Relaxed structures: Ir2Rh

Films of Ir2Rh were cut with (110) or (101) faces. Each has the bulk's composition, and bare surfaces. Indices refer to the conventional cell of the ordered crystal (P4/mmm). On the cubic axes of the simpler crystal in which Rh and Ir aren't told apart, (110) is of the type {100} and (101) is of the type {331}. The in-plane lattice was held at the bulk's, and all atoms relaxed.

Ir2Rh (P4/mmm), relaxed in r2SCAN:
{"group": "P4/mmm", "cell": {"a": 2.707, "c": 11.492}, "sites": [["Ir", "1a", 0, 0, 0], ["Ir", "1d", 0.5, 0.5, 0.5], ["Ir", "2h", 0.5, 0.5, 0.1662], ["Rh", "2g", 0, 0, 0.3345]]}

Ir2Rh (P4/mmm), relaxed in PBEsol:
{"group": "P4/mmm", "cell": {"a": 2.696, "c": 11.443}, "sites": [["Ir", "1a", 0, 0, 0], ["Ir", "1d", 0.5, 0.5, 0.5], ["Ir", "2h", 0.5, 0.5, 0.1665], ["Rh", "2g", 0, 0, 0.3345]]}

The (110) surface of Ir2Rh (P4/mmm), 7.6 Å film, relaxed in r2SCAN:
24
Lattice="11.4921 0 0 0 3.8289 0 0 0 18.7189" pbc="T T F"
Rh 3.835 1.914 6.537
Rh 7.657 1.914 6.537
Ir 1.901 0 6.577
Ir 5.746 0 6.598
Ir 9.591 0 6.577
Ir 0 1.914 6.56
Ir 0 0 8.381
Rh 3.834 0 8.396
Rh 7.658 0 8.396
Ir 1.916 1.914 8.38
Ir 5.746 1.914 8.36
Ir 9.576 1.914 8.38
Ir 1.916 0 10.339
Ir 9.576 0 10.339
Ir 0 1.914 10.338
Rh 3.834 1.914 10.323
Rh 7.658 1.914 10.323
Ir 5.746 0 10.359
Ir 1.901 1.914 12.142
Ir 5.746 1.914 12.12
Ir 9.591 1.914 12.142
Ir 0 0 12.159
Rh 3.835 0 12.182
Rh 7.657 0 12.182

The (110) surface of Ir2Rh (P4/mmm), 7.6 Å film, relaxed in PBEsol:
24
Lattice="11.4427 0 0 0 3.8132 0 0 0 18.7189" pbc="T T F"
Ir 1.897 0 6.584
Ir 5.721 0 6.606
Ir 9.546 0 6.584
Ir 0 1.907 6.567
Rh 3.82 1.907 6.552
Rh 7.622 1.907 6.552
Ir 0 0 8.388
Rh 3.818 0 8.399
Rh 7.624 0 8.399
Ir 1.909 1.907 8.384
Ir 5.721 1.907 8.373
Ir 9.533 1.907 8.384
Ir 1.909 0 10.335
Ir 5.721 0 10.346
Ir 9.533 0 10.335
Ir 0 1.907 10.331
Rh 3.818 1.907 10.32
Rh 7.624 1.907 10.32
Ir 1.897 1.907 12.134
Ir 5.721 1.907 12.113
Ir 9.546 1.907 12.134
Ir 0 0 12.152
Rh 3.82 0 12.167
Rh 7.622 0 12.167

The (101) surface of Ir2Rh (P4/mmm), 10.5 Å film, relaxed in r2SCAN:
24
Lattice="11.8067 0 0 0 2.7075 0 0 0 22.6277" pbc="T T F"
Rh 7.401 0 6.637
Ir 1.496 1.354 6.629
Ir 11.208 0 7.422
Ir 5.307 1.354 7.439
Rh 3.155 0 8.182
Ir 9.063 1.354 8.172
Rh 6.831 0 9.149
Ir 0.919 1.354 9.155
Ir 10.523 0 10.013
Ir 4.62 1.354 10.013
Rh 2.485 0 10.882
Ir 8.383 1.354 10.878
Rh 6.219 0 11.746
Ir 0.321 1.354 11.75
Ir 9.988 0 12.615
Ir 4.084 1.354 12.615
Rh 1.873 0 13.479
Ir 7.784 1.354 13.472
Rh 5.549 0 14.446
Ir 11.448 1.354 14.456
Ir 9.303 0 15.206
Ir 3.396 1.354 15.189
Rh 1.303 0 15.991
Ir 7.208 1.354 15.999

The (101) surface of Ir2Rh (P4/mmm), 10.5 Å film, relaxed in PBEsol:
24
Lattice="11.7561 0 0 0 2.6963 0 0 0 22.6277" pbc="T T F"
Ir 1.491 1.348 6.644
Rh 7.367 0 6.654
Ir 11.156 0 7.433
Ir 5.281 1.348 7.452
Rh 3.134 0 8.201
Ir 9.015 1.348 8.188
Rh 6.798 0 9.16
Ir 0.918 1.348 9.164
Ir 10.484 0 10.017
Ir 4.606 1.348 10.017
Rh 2.477 0 10.882
Ir 8.347 1.348 10.877
Rh 6.19 0 11.746
Ir 0.32 1.348 11.751
Ir 9.938 0 12.61
Ir 4.06 1.348 12.61
Rh 1.868 0 13.468
Ir 7.748 1.348 13.464
Rh 5.532 0 14.427
Ir 11.408 1.348 14.44
Ir 9.267 0 15.195
Ir 3.385 1.348 15.176
Rh 1.3 0 15.974
Ir 7.176 1.348 15.983
